Relaxed structures: LaPbAlTiO6

Biaxial strain was applied to LaPbAlTiO6 in the (001) plane. Positive strain is tensile. The atoms and the rest of the lattice relaxed, so that the only stress is the imposed one.

LaPbAlTiO6 (P42/mmc), -1% biaxial strain in the (001) plane, relaxed in r2SCAN (VASP):
{"group": "P4_2/mmc", "cell": {"a": 5.391, "c": 7.854}, "sites": [["Al", "2e", 0, 0, 0.25], ["La", "2c", 0, 0.5, 0], ["O", "2a", 0, 0, 0], ["O", "2b", 0.5, 0.5, 0], ["O", "8n", 0.2471, 0.2471, 0.25], ["Pb", "2d", 0, 0.5, 0.5], ["Ti", "2f", 0.5, 0.5, 0.25]]}

LaPbAlTiO6 (P42/mmc), -1% biaxial strain in the (001) plane, relaxed in PBEsol (VASP):
{"group": "P4_2/mmc", "cell": {"a": 5.37, "c": 7.818}, "sites": [["Al", "2e", 0, 0, 0.25], ["La", "2c", 0, 0.5, 0], ["O", "2a", 0, 0, 0], ["O", "2b", 0.5, 0.5, 0], ["O", "8n", 0.2474, 0.2474, 0.25], ["Pb", "2d", 0, 0.5, 0.5], ["Ti", "2f", 0.5, 0.5, 0.25]]}

LaPbAlTiO6 (P42/mmc), -2% biaxial strain in the (001) plane, relaxed in r2SCAN (VASP):
{"group": "P4_2/mmc", "cell": {"a": 5.336, "c": 7.925}, "sites": [["Al", "2e", 0, 0, 0.25], ["La", "2c", 0, 0.5, 0], ["O", "2a", 0, 0, 0], ["O", "2b", 0.5, 0.5, 0], ["O", "8n", 0.2466, 0.2466, 0.25], ["Pb", "2d", 0, 0.5, 0.5], ["Ti", "2f", 0.5, 0.5, 0.25]]}

LaPbAlTiO6 (P42/mmc), -2% biaxial strain in the (001) plane, relaxed in PBEsol (VASP):
{"group": "P4_2/mmc", "cell": {"a": 5.316, "c": 7.886}, "sites": [["Al", "2e", 0, 0, 0.25], ["La", "2c", 0, 0.5, 0], ["O", "2a", 0, 0, 0], ["O", "2b", 0.5, 0.5, 0], ["O", "8n", 0.2469, 0.2469, 0.25], ["Pb", "2d", 0, 0.5, 0.5], ["Ti", "2f", 0.5, 0.5, 0.25]]}

LaPbAlTiO6 (P42/mmc), -3% biaxial strain in the (001) plane, relaxed in r2SCAN (VASP):
{"group": "P4_2/mmc", "cell": {"a": 5.282, "c": 7.999}, "sites": [["Al", "2e", 0, 0, 0.25], ["La", "2c", 0, 0.5, 0], ["O", "2a", 0, 0, 0], ["O", "2b", 0.5, 0.5, 0], ["O", "8n", 0.2462, 0.2462, 0.25], ["Pb", "2d", 0, 0.5, 0.5], ["Ti", "2f", 0.5, 0.5, 0.25]]}

LaPbAlTiO6 (P42/mmc), -3% biaxial strain in the (001) plane, relaxed in PBEsol (VASP):
{"group": "P4_2/mmc", "cell": {"a": 5.262, "c": 7.957}, "sites": [["Al", "2e", 0, 0, 0.25], ["La", "2c", 0, 0.5, 0], ["O", "2a", 0, 0, 0], ["O", "2b", 0.5, 0.5, 0], ["O", "8n", 0.2465, 0.2465, 0.25], ["Pb", "2d", 0, 0.5, 0.5], ["Ti", "2f", 0.5, 0.5, 0.25]]}

LaPbAlTiO6 (P42/mmc), -3% biaxial strain in the (001) plane, other dimensions held, relaxed in r2SCAN (VASP):
{"group": "P4_2/mmc", "cell": {"a": 5.282, "c": 7.788}, "sites": [["Al", "2e", 0, 0, 0.25], ["La", "2c", 0, 0.5, 0], ["O", "2a", 0, 0, 0], ["O", "2b", 0.5, 0.5, 0], ["O", "8n", 0.2462, 0.2462, 0.25], ["Pb", "2d", 0, 0.5, 0.5], ["Ti", "2f", 0.5, 0.5, 0.25]]}

LaPbAlTiO6 (P42/mmc), -3% biaxial strain in the (001) plane, other dimensions held, relaxed in PBEsol (VASP):
{"group": "P4_2/mmc", "cell": {"a": 5.262, "c": 7.753}, "sites": [["Al", "2e", 0, 0, 0.25], ["La", "2c", 0, 0.5, 0], ["O", "2a", 0, 0, 0], ["O", "2b", 0.5, 0.5, 0], ["O", "8n", 0.2466, 0.2466, 0.25], ["Pb", "2d", 0, 0.5, 0.5], ["Ti", "2f", 0.5, 0.5, 0.25]]}
